Relaxed structures: In5AlP2As4

Biaxial strain was applied to In5AlP2As4 in the (001) plane. Positive strain is tensile. Indices refer to the conventional cell of the ordered crystal (Pm). The atoms and the rest of the lattice relaxed, so that the only stress is the imposed one.

In5AlP2As4 (Pm), -0.8% biaxial strain in the (001) plane, relaxed in PBE (VASP):
{"group": "Pm", "cell": {"a": 7.338, "b": 4.222, "c": 10.493, "beta": 90.01}, "sites": [["Al", "1b", 0.8389, 0.5, 0.0804], ["As", "1a", 0.3335, 0, 0.3332], ["As", "1b", 0.1634, 0.5, 0.6732], ["As", "1b", 0.5173, 0.5, 0.9995], ["As", "1b", 0.8343, 0.5, 0.3172], ["In", "1a", 0.3272, 0, 0.0801], ["In", "1a", 0.6717, 0, 0.4157], ["In", "1a", 0.9897, 0, 0.7627], ["In", "1b", 0.1616, 0.5, 0.4201], ["In", "1b", 0.5089, 0.5, 0.7456], ["P", "1a", 0.6703, 0, 0.6616], ["P", "1a", 0.9831, 0, 0.0105]]}

In5AlP2As4 (Pm), -1.6% biaxial strain in the (001) plane, relaxed in PBE (VASP):
{"group": "Pm", "cell": {"a": 7.279, "b": 4.188, "c": 10.538, "beta": 90.01}, "sites": [["Al", "1b", 0.8388, 0.5, 0.0807], ["As", "1a", 0.3336, 0, 0.3327], ["As", "1b", 0.1631, 0.5, 0.6725], ["As", "1b", 0.5174, 0.5, 0.9986], ["As", "1b", 0.8341, 0.5, 0.3163], ["In", "1a", 0.3274, 0, 0.0808], ["In", "1a", 0.672, 0, 0.4165], ["In", "1a", 0.9899, 0, 0.7638], ["In", "1b", 0.1612, 0.5, 0.4207], ["In", "1b", 0.5088, 0.5, 0.746], ["P", "1a", 0.6707, 0, 0.6611], ["P", "1a", 0.9831, 0, 0.0103]]}

In5AlP2As4 (Pm), -2.4% biaxial strain in the (001) plane, relaxed in PBE (VASP):
{"group": "Pm", "cell": {"a": 7.219, "b": 4.154, "c": 10.587, "beta": 90.01}, "sites": [["Al", "1b", 0.8387, 0.5, 0.081], ["As", "1a", 0.3338, 0, 0.3321], ["As", "1b", 0.1627, 0.5, 0.6717], ["As", "1b", 0.5173, 0.5, 0.9976], ["As", "1b", 0.8339, 0.5, 0.3153], ["In", "1a", 0.3276, 0, 0.0817], ["In", "1a", 0.6725, 0, 0.4174], ["In", "1a", 0.9899, 0, 0.765], ["In", "1b", 0.1607, 0.5, 0.4214], ["In", "1b", 0.5087, 0.5, 0.7464], ["P", "1a", 0.6711, 0, 0.6605], ["P", "1a", 0.9832, 0, 0.0099]]}

In5AlP2As4 (Pm), -2.4% biaxial strain in the (001) plane, other dimensions held, relaxed in PBE (VASP):
{"group": "Pm", "cell": {"a": 7.219, "b": 4.154, "c": 10.455, "beta": 90.0}, "sites": [["Al", "1b", 0.8389, 0.5, 0.0805], ["As", "1a", 0.3337, 0, 0.3326], ["As", "1b", 0.1629, 0.5, 0.6727], ["As", "1b", 0.5175, 0.5, 0.9984], ["As", "1b", 0.8341, 0.5, 0.3158], ["In", "1a", 0.3272, 0, 0.0808], ["In", "1a", 0.6724, 0, 0.4164], ["In", "1a", 0.9896, 0, 0.7644], ["In", "1b", 0.1609, 0.5, 0.4211], ["In", "1b", 0.5088, 0.5, 0.7459], ["P", "1a", 0.6709, 0, 0.6608], ["P", "1a", 0.983, 0, 0.0105]]}
